Relaxed structures: LaNiGe

In LaNiGe, every La atom was replaced by Y or Pr. Each began in the structure of LaNiGe, and the atoms and the lattice relaxed within its symmetry.

LaNiGe (P63/mmc), relaxed in PBEsol (VASP):
{"group": "P6_3/mmc", "cell": {"a": 4.108, "c": 8.417}, "sites": [["Ge", "2d", "1/3", "2/3", 0.75], ["La", "2a", 0, 0, 0], ["Ni", "2c", "1/3", "2/3", 0.25]]}

YNiGe (P63/mmc), unstable to distortion according to a learned potential, relaxed in r2SCAN (VASP):
{"group": "P6_3/mmc", "cell": {"a": 4.142, "c": 7.389}, "sites": [["Ge", "2d", "1/3", "2/3", 0.75], ["Ni", "2c", "1/3", "2/3", 0.25], ["Y", "2a", 0, 0, 0]]}

YNiGe (P63/mmc), held on the lattice of LaNiGe, spin-polarized, relaxed in PBEsol (VASP):
{"group": "P6_3/mmc", "cell": {"a": 4.108, "c": 8.417}, "sites": [["Ge", "2d", "1/3", "2/3", 0.75], ["Ni", "2c", "1/3", "2/3", 0.25], ["Y", "2a", 0, 0, 0]]}

YNiGe (P63/mmc), held on the lattice of LaNiGe, spin-polarized, relaxed in r2SCAN (VASP):
{"group": "P6_3/mmc", "cell": {"a": 4.133, "c": 8.605}, "sites": [["Ge", "2d", "1/3", "2/3", 0.75], ["Ni", "2c", "1/3", "2/3", 0.25], ["Y", "2a", 0, 0, 0]]}
